Relaxed structures from a DFT study of K on Zr's site in ZrO2 (P21/c)

They can include metastable forms and reference structures, such as a clean host or a free molecule. Learned potentials proposed many of the starting structures, and made any amorphous part.

A periodic cell (KO48Zr23, charge -3), relaxed in DD-RSH-CAM:
72
Lattice="6.0144 -5.2253 -5.2696 6.0144 5.2253 -5.2696 3.4302 0 10.5104" pbc="T T T"
O 8.493 0.85 -7.102
Zr 10.287 -0.197 -6.837
Zr 7.326 2.4 -6.382
Zr 7.381 -2.832 -6.341
O 9.097 -1.671 -6.128
O 10.975 1.224 -5.351
O 6.245 -1.265 -5.139
O 11.425 -1.264 -5.135
O 8.142 -3.255 -4.53
O 8.081 1.76 -4.47
Zr 9.813 -2.363 -4.21
Zr 9.861 2.811 -4.175
Zr 6.918 0.212 -3.756
Zr 12.069 0.225 -3.737
O 8.68 -0.806 -3.449
O 5.351 1.263 -2.798
O 10.504 1.351 -2.751
O 5.172 -3.753 -2.607
O 5.864 -1.331 -2.528
O 10.944 -1.321 -2.498
O 5.617 3.693 -2.441
O 12.813 0.879 -1.852
O 2.542 0.872 -1.844
O 7.67 0.888 -1.841
O 7.742 -4.315 -1.572
Zr 4.255 -0.258 -1.559
Zr 14.554 -0.219 -1.561
Zr 9.387 -0.209 -1.539
Zr 6.493 -2.87 -1.11
Zr 6.457 2.365 -1.11
O 3.05 -1.742 -0.811
O 8.217 -1.709 -0.806
O 8.193 3.457 -0.817
O 4.923 1.248 -0.148
O 10.079 1.278 -0.144
O 5.381 -1.273 0.099
O 10.514 -1.256 0.126
O 7.239 1.716 0.799
O 12.392 1.736 0.783
O 7.212 -3.429 0.884
Zr 8.966 -2.392 1.09
Zr 8.952 2.831 1.066
K 0.901 0.1 1.479
Zr 6.049 0.198 1.54
Zr 11.215 0.233 1.513
O 7.808 -0.857 1.81
O 12.918 -0.855 1.756
O 7.775 4.338 1.809
O 2.943 -0.944 1.91
O 9.678 -3.905 2.423
O 4.524 1.362 2.489
O 9.634 1.362 2.474
O 10.085 -1.351 2.744
O 10.119 3.888 2.677
O 5.161 -1.355 2.785
O 6.843 0.913 3.409
Zr 3.355 -0.219 3.725
Zr 8.532 -0.239 3.725
Zr 5.658 -2.822 4.149
Zr 5.618 2.397 4.135
O 7.22 3.564 4.448
O 7.338 -1.69 4.473
O 9.093 -3.845 4.943
O 9.22 1.207 5.104
O 4.11 1.287 5.132
O 9.51 3.756 5.141
O 4.49 -1.263 5.365
O 6.411 1.696 6.027
Zr 8.086 2.829 6.322
Zr 8.16 -2.45 6.357
Zr 5.211 0.206 6.766
O 6.927 -0.922 7.086

A periodic cell (KO48Zr23, charge -2, net moment 1 μB), relaxed in DD-RSH-CAM:
72
Lattice="6.0144 -5.2253 -5.2696 6.0144 5.2253 -5.2696 3.4302 0 10.5104" pbc="T T T"
O 8.495 0.857 -7.101
Zr 10.287 -0.215 -6.866
Zr 7.306 2.4 -6.392
Zr 7.373 -2.829 -6.331
O 9.092 -1.671 -6.129
O 10.964 1.228 -5.365
O 6.213 -1.269 -5.144
O 11.425 -1.261 -5.144
O 8.131 -3.246 -4.517
O 8.074 1.797 -4.444
Zr 9.898 2.686 -4.272
Zr 9.803 -2.353 -4.208
Zr 6.902 0.203 -3.75
Zr 12.089 0.2 -3.732
O 8.678 -0.788 -3.458
O 5.345 1.257 -2.791
O 10.518 1.347 -2.765
O 5.201 -3.772 -2.623
O 5.869 -1.335 -2.536
O 10.946 -1.303 -2.5
O 5.631 3.692 -2.457
O 2.545 0.866 -1.825
O 7.663 0.884 -1.837
O 12.812 0.877 -1.847
O 7.747 -4.337 -1.573
Zr 4.26 -0.26 -1.554
Zr 9.377 -0.211 -1.54
Zr 14.563 -0.213 -1.547
Zr 6.51 -2.862 -1.132
Zr 6.462 2.371 -1.114
O 3.041 -1.749 -0.8
O 8.223 -1.721 -0.811
O 8.211 3.473 -0.835
O 4.929 1.248 -0.139
O 10.071 1.278 -0.145
O 5.393 -1.297 0.077
O 10.502 -1.259 0.133
O 7.233 1.723 0.799
O 12.378 1.724 0.768
O 7.204 -3.439 0.87
Zr 8.947 -2.385 1.109
Zr 8.953 2.823 1.072
K 0.992 0.051 1.481
Zr 6.019 0.23 1.525
Zr 11.202 0.217 1.523
O 7.752 -0.87 1.818
O 12.907 -0.866 1.759
O 7.788 4.341 1.807
O 3.153 -0.833 1.863
O 9.679 -3.9 2.445
O 4.517 1.399 2.517
O 9.619 1.355 2.475
O 4.979 -1.325 2.747
O 10.057 -1.343 2.745
O 10.115 3.879 2.686
O 6.813 0.906 3.404
Zr 8.503 -0.239 3.725
Zr 3.374 -0.152 3.849
Zr 5.618 2.418 4.142
Zr 5.643 -2.851 4.164
O 7.225 3.56 4.443
O 7.289 -1.691 4.457
O 9.098 -3.856 4.966
O 9.223 1.206 5.107
O 9.512 3.761 5.15
O 4.098 1.296 5.168
O 4.497 -1.253 5.39
O 6.412 1.693 6.027
Zr 8.089 2.824 6.321
Zr 8.157 -2.472 6.355
Zr 5.231 0.21 6.802
O 6.929 -0.936 7.101
